Relaxed structures: SnSiC2

One point defect at a time was put into SnSiC2: C vacancy (next to 4 Si); H interstitial. The perfect cell has 32 atoms. Its lattice was held, and the atoms relaxed.

A neutral C vacancy (next to 4 Si) in SnSiC2 (P3m1), 32-atom cell, relaxed in PBEsol (VASP):
{"group": "P3m1", "cell": {"a": 6.64, "c": 10.954}, "sites": [["C", "1a", 0, 0, 0.9936], ["C", "1b", "1/3", "2/3", 0.2752], ["C", "1c", "2/3", "1/3", 0.7239], ["C", "3d", 0.1674, 0.3348, 0.7187], ["C", "3d", 0.3327, 0.1663, 0.278], ["C", "3d", 0.5005, 0.001, 0.9975], ["C", "3d", 0.5014, 0.0027, 0.497], ["Si", "1a", 0, 0, 0.3447], ["Si", "1c", "2/3", "1/3", 0.5542], ["Si", "3d", 0.18, 0.3599, 0.5504], ["Si", "3d", 0.501, 0.002, 0.3251], ["Sn", "1a", 0, 0, 0.7965], ["Sn", "1b", "1/3", "2/3", 0.0739], ["Sn", "3d", 0.0009, 0.5004, 0.8014], ["Sn", "3d", 0.3313, 0.1656, 0.0758]]}

A neutral H interstitial in SnSiC2 (P3m1), 32-atom cell, relaxed in PBEsol (VASP):
33
Lattice="3.3201 -5.7507 0 -6.6403 0 0 0 0 -10.9538" pbc="T T T"
C -3.319 -3.775 -10.952
C -5.155 -1.001 -10.859
H 0.565 -1.533 -10.511
Sn -3.323 -3.777 -8.8
Sn 0.014 -3.764 -8.796
Sn -1.643 -0.895 -8.796
Sn -4.927 -0.869 -8.646
C 1.661 -4.733 -7.953
C -1.652 -4.682 -7.935
C -3.271 -1.878 -7.935
C 0.015 -1.85 -7.945
Si -1.665 -4.721 -6.072
Si 1.651 -4.739 -6.083
Si -3.312 -1.87 -6.072
Si -0.014 -1.867 -6.073
C -3.329 -3.781 -5.518
C -0.008 -3.785 -5.508
C -4.987 -0.904 -5.525
C -1.672 -0.903 -5.508
Si -3.339 -3.786 -3.646
Si -0.031 -3.791 -3.63
Si -5.009 -0.917 -3.644
Si -1.689 -0.92 -3.63
C -0.047 -5.72 -3.052
C 3.292 -5.703 -3.095
C -1.684 -2.831 -3.07
C 1.637 -2.836 -3.095
Sn -0.081 -5.739 -0.856
Sn 3.232 -5.642 -0.938
Sn 1.66 -2.919 -0.938
Sn -1.672 -2.824 -0.885
C -0.031 -3.817 -0.008
C -1.711 -0.906 -0.008
